Relaxed structures: Nb5W2Mo5

In Nb5W2Mo5, one Nb atom in 15 (next to 6 Mo, 6 Nb and 2 W) was replaced by V or Ta. All runs used one cell of 36 atoms, in which the atoms and the lattice relaxed.

Nb5W2Mo5 (C2/m), relaxed in HSEsol:
{"group": "C2/m", "cell": {"a": 9.541, "b": 4.477, "c": 9.57, "beta": 109.52}, "sites": [["Mo", "2d", 0, 0.5, 0.5], ["Mo", "4i", 0.0808, 0.5, 0.2471], ["Mo", "4i", 0.1688, 0.5, 0.0016], ["Nb", "2a", 0, 0, 0], ["Nb", "4i", 0.1636, 0, 0.5024], ["Nb", "4i", 0.2483, 0.5, 0.7507], ["W", "4i", 0.082, 0, 0.7541]]}

Nb5W2Mo5 (C2/m), relaxed in HSE06:
{"group": "C2/m", "cell": {"a": 9.6, "b": 4.505, "c": 9.63, "beta": 109.56}, "sites": [["Mo", "2d", 0, 0.5, 0.5], ["Mo", "4i", 0.0807, 0.5, 0.247], ["Mo", "4i", 0.169, 0.5, 0.0018], ["Nb", "2a", 0, 0, 0], ["Nb", "4i", 0.1634, 0, 0.5025], ["Nb", "4i", 0.2481, 0.5, 0.7505], ["W", "4i", 0.0819, 0, 0.7543]]}

V substituting for Nb (next to 6 Mo, 6 Nb and 2 W) in Nb5W2Mo5 (C2/m), 1 in 15, relaxed in r2SCAN:
36
Lattice="4.8088 -6.7715 -0.0001 -4.8088 -6.7715 0.0001 3.2142 0 -9.0888" pbc="T T T"
Mo 0.025 -9.025 -9.076
Nb -1.592 -6.772 -9.086
Mo 4.833 -6.772 -9.074
Mo 0.025 -4.518 -9.076
Mo 3.195 -11.296 -6.825
W 1.631 -9.028 -6.848
Nb 4.834 -9.03 -6.818
Nb 0.005 -6.772 -6.799
Mo 3.195 -6.772 -6.84
W 6.46 -6.772 -6.824
W 1.631 -4.515 -6.848
Nb 4.834 -4.513 -6.818
Mo 3.195 -2.247 -6.825
Nb 0.022 -9.004 -4.564
Nb 4.868 -6.772 -4.562
Nb 0.022 -4.539 -4.564
Mo 1.624 -11.311 -4.545
Nb 3.174 -9.03 -4.525
V -1.652 -6.772 -4.52
Mo 1.593 -6.772 -4.543
Nb 3.174 -4.513 -4.525
Mo 1.624 -2.232 -4.545
Mo 0.022 -11.286 -2.255
Nb -1.617 -9.016 -2.28
W -3.209 -6.772 -2.261
Mo 0.003 -6.772 -2.273
Nb 3.189 -6.772 -2.266
Nb -1.617 -4.527 -2.28
Mo 0.022 -2.257 -2.255
W 1.582 -9.031 -2.244
W 1.582 -4.512 -2.244
Nb 0.001 -9.028 -0.004
Mo 3.192 -9.027 -0.01
Mo -1.618 -6.772 -0.019
Nb 0.001 -4.515 -0.004
Mo 3.192 -4.516 -0.01

V substituting for Nb (next to 6 Mo, 6 Nb and 2 W) in Nb5W2Mo5 (C2/m), 1 in 15, relaxed in PBEsol:
36
Lattice="4.774 -6.7227 0.0027 -4.774 -6.7227 -0.0027 3.1858 0 -9.0221" pbc="T T T"
Mo 0.016 -8.96 -9.015
Nb -1.585 -6.723 -9.023
Mo 4.79 -6.723 -9.01
Mo 0.016 -4.485 -9.015
Mo 3.169 -11.215 -6.772
W 1.612 -8.963 -6.794
Nb 4.792 -8.965 -6.769
Nb -0.001 -6.723 -6.754
Mo 3.169 -6.723 -6.787
W 6.405 -6.723 -6.769
W 1.612 -4.482 -6.794
Nb 4.792 -4.48 -6.769
Mo 3.169 -2.23 -6.772
Mo 1.609 -11.228 -4.512
Nb 3.153 -8.965 -4.495
Nb 0.015 -8.94 -4.527
V -1.638 -6.723 -4.493
Mo 1.578 -6.723 -4.51
Nb 4.825 -6.723 -4.523
Nb 0.015 -4.505 -4.527
Nb 3.153 -4.48 -4.495
Mo 1.609 -2.217 -4.512
Nb -1.604 -8.952 -2.262
W -3.184 -6.723 -2.251
Mo 0 -6.723 -2.258
Nb -1.604 -4.494 -2.262
Mo 0.019 -11.204 -2.241
W 1.573 -8.966 -2.23
Nb 3.168 -6.723 -2.246
W 1.573 -4.48 -2.23
Mo 0.019 -2.241 -2.241
Nb 0.001 -8.962 -0.003
Mo 3.172 -8.962 -0.005
Mo -1.604 -6.723 -0.015
Nb 0.001 -4.483 -0.003
Mo 3.172 -4.483 -0.005

V substituting for Nb (next to 6 Mo, 6 Nb and 2 W) in Nb5W2Mo5 (C2/m), 1 in 15, relaxed in HSEsol:
36
Lattice="4.758 -6.7006 -0.0017 -4.758 -6.7006 0.0017 3.1835 0 -8.9948" pbc="T T T"
Mo 0.028 -8.93 -8.98
Nb -1.572 -6.701 -8.99
Mo 4.786 -6.701 -8.98
Mo 0.028 -4.471 -8.98
Mo 3.166 -11.177 -6.757
W 1.619 -8.933 -6.778
Mo 3.166 -6.701 -6.772
W 6.398 -6.701 -6.754
W 1.619 -4.468 -6.778
Mo 3.166 -2.225 -6.757
Nb 4.786 -8.936 -6.746
Nb 0.006 -6.701 -6.724
Nb 4.786 -4.466 -6.746
Mo 1.61 -11.196 -4.498
Nb 0.023 -8.906 -4.518
Nb 3.141 -8.936 -4.477
V -1.635 -6.701 -4.47
Mo 1.578 -6.701 -4.497
Nb 4.818 -6.701 -4.518
Nb 0.023 -4.495 -4.518
Nb 3.141 -4.465 -4.477
Mo 1.61 -2.205 -4.498
Nb -1.6 -8.923 -2.256
Mo -0.001 -6.701 -2.251
Nb -1.6 -4.478 -2.256
Mo 0.02 -11.168 -2.23
W 1.563 -8.936 -2.219
W -3.176 -6.701 -2.237
Nb 3.156 -6.701 -2.245
W 1.563 -4.465 -2.219
Mo 0.02 -2.233 -2.23
Nb 0.001 -8.932 -0.004
Mo 3.158 -8.932 -0.011
Mo -1.6 -6.701 -0.019
Nb 0.001 -4.469 -0.004
Mo 3.158 -4.469 -0.011

V substituting for Nb (next to 6 Mo, 6 Nb and 2 W) in Nb5W2Mo5 (C2/m), 1 in 15, relaxed in HSE06:
36
Lattice="4.7881 -6.7419 -0.0038 -4.7881 -6.7419 0.0038 3.2075 0 -9.0528" pbc="T T T"
Mo 0.033 -8.985 -9.035
Nb -1.578 -6.742 -9.046
Mo 4.821 -6.742 -9.037
Mo 0.033 -4.499 -9.035
Mo 3.189 -11.245 -6.803
W 1.634 -8.988 -6.823
Nb 4.82 -8.991 -6.789
Nb 0.01 -6.742 -6.765
Mo 3.189 -6.742 -6.817
W 6.443 -6.742 -6.8
W 1.634 -4.496 -6.823
Nb 4.82 -4.493 -6.789
Mo 3.189 -2.239 -6.803
Mo 1.623 -11.265 -4.527
Nb 0.027 -8.96 -4.548
Nb 3.16 -8.992 -4.505
V -1.646 -6.742 -4.496
Mo 1.591 -6.742 -4.525
Nb 4.852 -6.742 -4.55
Nb 0.027 -4.523 -4.548
Nb 3.16 -4.492 -4.505
Mo 1.623 -2.219 -4.527
Nb -1.61 -8.978 -2.271
Mo 0 -6.742 -2.264
Nb 3.176 -6.742 -2.262
Nb -1.61 -4.505 -2.271
Mo 0.021 -11.237 -2.243
W 1.572 -8.991 -2.233
W -3.197 -6.742 -2.248
W 1.572 -4.493 -2.233
Mo 0.021 -2.247 -2.243
Nb 0.001 -8.987 -0.004
Mo 3.177 -8.987 -0.015
Mo -1.612 -6.742 -0.021
Nb 0.001 -4.496 -0.004
Mo 3.177 -4.497 -0.015

Ta substituting for Nb (next to 6 Mo, 6 Nb and 2 W) in Nb5W2Mo5 (C2/m), 1 in 15, relaxed in r2SCAN:
36
Lattice="4.8216 -6.7875 -0.0019 -4.8216 -6.7875 0.0019 3.2263 0 -9.1114" pbc="T T T"
Mo 0.027 -9.051 -9.096
Mo 4.848 -6.787 -9.098
Mo 0.027 -4.524 -9.096
Mo 3.207 -11.318 -6.852
W 1.641 -9.051 -6.87
Mo 3.207 -6.787 -6.859
W 6.46 -6.787 -6.871
W 1.641 -4.524 -6.87
Mo 3.207 -2.257 -6.852
Nb 4.848 -9.051 -6.842
Nb 0.03 -6.787 -6.843
Nb 4.848 -4.524 -6.842
Mo 1.612 -11.31 -4.556
Nb 0.044 -9.055 -4.574
Mo 1.607 -6.787 -4.557
Nb 4.867 -6.787 -4.577
Nb 0.044 -4.52 -4.574
Mo 1.612 -2.265 -4.556
Nb 3.185 -9.047 -4.537
Ta -1.642 -6.787 -4.531
Nb 3.185 -4.528 -4.537
Mo 0.02 -11.313 -2.252
Nb -1.622 -9.046 -2.275
Mo 0.02 -6.787 -2.254
Nb 3.198 -6.787 -2.272
Nb -1.622 -4.529 -2.275
Mo 0.02 -2.262 -2.252
W 1.588 -9.051 -2.242
W -3.237 -6.787 -2.239
W 1.588 -4.524 -2.242
Nb 0 -9.051 -0.001
Mo 3.2 -9.05 -0.015
Mo -1.621 -6.787 -0.014
Nb 0 -4.524 -0.001
Mo 3.2 -4.525 -0.015
Nb 0 0 0

Ta substituting for Nb (next to 6 Mo, 6 Nb and 2 W) in Nb5W2Mo5 (C2/m), 1 in 15, relaxed in PBEsol:
36
Lattice="4.7871 -6.7384 0.0011 -4.7871 -6.7384 -0.0011 3.1975 0 -9.0445" pbc="T T T"
Mo 0.019 -8.986 -9.035
Mo 4.805 -6.738 -9.034
Mo 0.019 -4.491 -9.035
Mo 3.181 -11.235 -6.8
W 1.621 -8.985 -6.816
Nb 4.806 -8.985 -6.794
Nb 0.023 -6.738 -6.797
Mo 3.181 -6.738 -6.806
W 6.405 -6.738 -6.815
W 1.621 -4.492 -6.816
Nb 4.806 -4.492 -6.794
Mo 3.181 -2.242 -6.8
Mo 1.598 -11.228 -4.522
Nb 0.037 -8.99 -4.538
Nb 3.164 -8.982 -4.507
Ta -1.628 -6.738 -4.504
Mo 1.593 -6.738 -4.523
Nb 4.824 -6.738 -4.537
Nb 0.037 -4.487 -4.538
Nb 3.164 -4.495 -4.507
Mo 1.598 -2.249 -4.522
Nb -1.609 -8.982 -2.255
Nb 3.176 -6.738 -2.25
Nb -1.609 -4.495 -2.255
Mo 0.017 -11.231 -2.238
W 1.579 -8.985 -2.229
W -3.211 -6.738 -2.228
Mo 0.018 -6.738 -2.239
W 1.579 -4.492 -2.229
Mo 0.017 -2.246 -2.238
Nb 0 -8.986 0
Mo 3.179 -8.985 -0.01
Mo -1.607 -6.738 -0.011
Nb 0 -4.491 0
Mo 3.179 -4.492 -0.01
Nb 0 0 0

Ta substituting for Nb (next to 6 Mo, 6 Nb and 2 W) in Nb5W2Mo5 (C2/m), 1 in 15, relaxed in HSEsol:
36
Lattice="4.7712 -6.7175 -0.0035 -4.7712 -6.7175 0.0035 3.1956 0 -9.0196" pbc="T T T"
Mo 0.03 -8.958 -9.002
Mo 4.801 -6.717 -9.006
Mo 0.03 -4.477 -9.002
Mo 3.178 -11.201 -6.786
W 1.629 -8.957 -6.803
Nb 4.8 -8.957 -6.773
Nb 0.033 -6.717 -6.773
Mo 3.177 -6.717 -6.792
W 6.396 -6.717 -6.807
W 1.629 -4.478 -6.803
Nb 4.8 -4.478 -6.773
Mo 3.178 -2.234 -6.786
Mo 1.596 -11.192 -4.51
Nb 0.048 -8.962 -4.53
Nb 3.151 -8.953 -4.49
Ta -1.625 -6.717 -4.483
Mo 1.592 -6.717 -4.511
Nb 4.819 -6.717 -4.534
Nb 0.048 -4.473 -4.53
Nb 3.151 -4.482 -4.49
Mo 1.596 -2.243 -4.51
Nb -1.605 -8.953 -2.252
Nb 3.165 -6.717 -2.251
Nb -1.605 -4.482 -2.252
Mo 0.018 -11.196 -2.227
W 1.569 -8.957 -2.217
W -3.206 -6.717 -2.212
Mo 0.019 -6.717 -2.227
W 1.569 -4.478 -2.217
Mo 0.018 -2.239 -2.227
Nb 0 -8.958 0
Mo 3.166 -8.957 -0.017
Mo -1.604 -6.717 -0.013
Nb 0 -4.477 0
Mo 3.166 -4.478 -0.017
Nb 0 0 0

Ta substituting for Nb (next to 6 Mo, 6 Nb and 2 W) in Nb5W2Mo5 (C2/m), 1 in 15, relaxed in HSE06:
36
Lattice="4.8015 -6.7596 -0.0048 -4.8015 -6.7596 0.0048 3.2184 0 -9.0758" pbc="T T T"
Mo 0.034 -9.014 -9.056
Mo 4.835 -6.76 -9.061
Mo 0.034 -4.505 -9.056
W 6.44 -6.76 -6.853
Mo 3.2 -11.271 -6.83
W 1.643 -9.013 -6.846
Nb 4.833 -9.014 -6.814
Nb 0.036 -6.76 -6.813
Mo 3.2 -6.76 -6.836
W 1.643 -4.506 -6.846
Nb 4.833 -4.506 -6.814
Mo 3.2 -2.248 -6.83
Nb 0.052 -9.019 -4.559
Nb 4.854 -6.76 -4.565
Nb 0.052 -4.5 -4.559
Mo 1.607 -11.262 -4.538
Nb 3.17 -9.009 -4.516
Ta -1.636 -6.76 -4.508
Mo 1.603 -6.76 -4.539
Nb 3.17 -4.51 -4.516
Mo 1.607 -2.257 -4.538
Nb -1.615 -9.009 -2.268
Nb 3.184 -6.76 -2.267
Nb -1.615 -4.51 -2.268
Mo 0.018 -11.266 -2.239
W 1.578 -9.013 -2.23
W -3.228 -6.76 -2.222
Mo 0.02 -6.76 -2.24
W 1.578 -4.506 -2.23
Mo 0.018 -2.253 -2.239
Nb 0 -9.014 0
Mo 3.185 -9.013 -0.02
Mo -1.616 -6.76 -0.015
Nb 0 -4.505 0
Mo 3.185 -4.506 -0.02
Nb 0 0 0
